Relaxed structures: SnGe2SiO8

A uniaxial stress strained SnGe2SiO8 along [001]. Positive strain is tensile. Indices refer to the conventional cell of the ordered crystal (C2/m). The atoms and the rest of the lattice relaxed, so that the only stress is the imposed one.

SnGe2SiO8 (C2/m), -1% uniaxial strain along [001], relaxed in PBEsol (VASP):
{"group": "C2/m", "cell": {"a": 8.84, "b": 5.879, "c": 4.439, "beta": 91.01}, "sites": [["Ge", "4e", 0.25, 0.25, 0], ["O", "4i", 0.1489, 0.5, 0.1582], ["O", "4i", 0.1568, 0, 0.2185], ["O", "8j", 0.0968, 0.2212, 0.6961], ["Si", "2c", 0, 0, 0.5], ["Sn", "2d", 0, 0.5, 0.5]]}

SnGe2SiO8 (C2/m), -0.5% uniaxial strain along [001], relaxed in PBEsol (VASP):
{"group": "C2/m", "cell": {"a": 8.818, "b": 5.874, "c": 4.461, "beta": 90.99}, "sites": [["Ge", "4e", 0.25, 0.25, 0], ["O", "4i", 0.1482, 0.5, 0.1571], ["O", "4i", 0.1563, 0, 0.217], ["O", "8j", 0.0975, 0.2211, 0.6947], ["Si", "2c", 0, 0, 0.5], ["Sn", "2d", 0, 0.5, 0.5]]}

SnGe2SiO8 (C2/m), +0.5% uniaxial strain along [001], relaxed in PBEsol (VASP):
{"group": "C2/m", "cell": {"a": 8.773, "b": 5.864, "c": 4.506, "beta": 90.97}, "sites": [["Ge", "4e", 0.25, 0.25, 0], ["O", "4i", 0.1467, 0.5, 0.1547], ["O", "4i", 0.1552, 0, 0.214], ["O", "8j", 0.0988, 0.221, 0.6918], ["Si", "2c", 0, 0, 0.5], ["Sn", "2d", 0, 0.5, 0.5]]}

SnGe2SiO8 (C2/m), +1% uniaxial strain along [001], relaxed in PBEsol (VASP):
{"group": "C2/m", "cell": {"a": 8.752, "b": 5.859, "c": 4.528, "beta": 90.95}, "sites": [["Ge", "4e", 0.25, 0.25, 0], ["O", "4i", 0.1461, 0.5, 0.1538], ["O", "4i", 0.1548, 0, 0.2126], ["O", "8j", 0.0994, 0.221, 0.6905], ["Si", "2c", 0, 0, 0.5], ["Sn", "2d", 0, 0.5, 0.5]]}

SnGe2SiO8 (C2/m), +1% uniaxial strain along [001], other dimensions held, relaxed in PBEsol (VASP):
{"group": "C2/m", "cell": {"a": 8.794, "b": 5.87, "c": 4.528, "beta": 90.99}, "sites": [["Ge", "4e", 0.25, 0.25, 0], ["O", "4i", 0.1467, 0.5, 0.1547], ["O", "4i", 0.1553, 0, 0.2131], ["O", "8j", 0.0988, 0.221, 0.6911], ["Si", "2c", 0, 0, 0.5], ["Sn", "2d", 0, 0.5, 0.5]]}
